Relaxed structures: Nb3Sn

In Nb3Sn, a fraction x of the Sn atoms was replaced by Pb. Every composition used one cell of 8 atoms with 2 of these sites, and the atoms and the lattice relaxed.

Nb6SnPb (Pm-3), relaxed in r2SCAN (VASP):
{"group": "Pm-3", "cell": {"a": 5.325}, "sites": [["Nb", "6f", 0, 0.5, 0.2543], ["Pb", "1a", 0, 0, 0], ["Sn", "1b", 0.5, 0.5, 0.5]]}
